Relaxed structures: NaBaBO3

In NaBaBO3, a fraction x of the Ba atoms was replaced by Sr. Every composition used one cell of 12 atoms with 2 of these sites, and the atoms and the lattice relaxed.

NaBaBO3 (C2/m), relaxed in PBEsol (Quantum ESPRESSO):
{"group": "C2/m", "cell": {"a": 9.55, "b": 5.551, "c": 6.16, "beta": 99.58}, "sites": [["B", "4i", 0.1676, 0.5, 0.2516], ["Ba", "4i", 0.1668, 0.5, 0.7413], ["Na", "2a", 0, 0, 0], ["Na", "2c", 0, 0, 0.5], ["O", "4i", 0.203, 0, 0.824], ["O", "8j", 0.1025, 0.2848, 0.2923]]}

NaBaBO3 (C2/m), relaxed in vdW-DF3-opt2 (Quantum ESPRESSO):
{"group": "C2/m", "cell": {"a": 9.565, "b": 5.56, "c": 6.135, "beta": 99.56}, "sites": [["B", "4i", 0.168, 0.5, 0.2514], ["Ba", "4i", 0.1663, 0.5, 0.7422], ["Na", "2a", 0, 0, 0], ["Na", "2c", 0, 0, 0.5], ["O", "4i", 0.2016, 0, 0.8217], ["O", "8j", 0.1026, 0.2848, 0.2908]]}

NaBaBO3 (C2/m), relaxed in WC (SIESTA):
{"group": "C2/m", "cell": {"a": 9.552, "b": 5.546, "c": 6.139, "beta": 99.61}, "sites": [["B", "4i", 0.1675, 0.5, 0.2517], ["Ba", "4i", 0.1668, 0.5, 0.7416], ["Na", "2a", 0, 0, 0], ["Na", "2c", 0, 0, 0.5], ["O", "4i", 0.2019, 0, 0.8231], ["O", "8j", 0.1021, 0.2836, 0.2922]]}

Na2BaSrB2O6 (Cm), relaxed in vdW-DF3-opt2 (Quantum ESPRESSO):
{"group": "Cm", "cell": {"a": 9.383, "b": 5.483, "c": 6.095, "beta": 101.15}, "sites": [["B", "2a", 0.1668, 0.5, 0.2509], ["B", "2a", 0.3346, 0, 0.7494], ["Ba", "2a", 0.167, 0.5, 0.7439], ["Na", "2a", 0.498, 0.5, 0.4925], ["Na", "2a", 0.4999, 0.5, 0.0008], ["O", "2a", 0.2142, 0, 0.8513], ["O", "2a", 0.2996, 0.5, 0.182], ["O", "4b", 0.1, 0.2823, 0.2883], ["O", "4b", 0.395, 0.2166, 0.6926], ["Sr", "2a", 0.3299, 0, 0.2676]]}

Na2BaSrB2O6 (Cm), relaxed in WC (SIESTA):
{"group": "Cm", "cell": {"a": 9.371, "b": 5.47, "c": 6.094, "beta": 101.12}, "sites": [["B", "2a", 0.1668, 0.5, 0.2517], ["B", "2a", 0.3346, 0, 0.7487], ["Ba", "2a", 0.1671, 0.5, 0.7437], ["Na", "2a", 0.0001, 0, 0.0011], ["Na", "2a", 0.4982, 0.5, 0.4925], ["O", "2a", 0.2137, 0, 0.8515], ["O", "2a", 0.2998, 0.5, 0.1812], ["O", "4b", 0.0998, 0.281, 0.2896], ["O", "4b", 0.3951, 0.2179, 0.6913], ["Sr", "2a", 0.3299, 0, 0.2678]]}
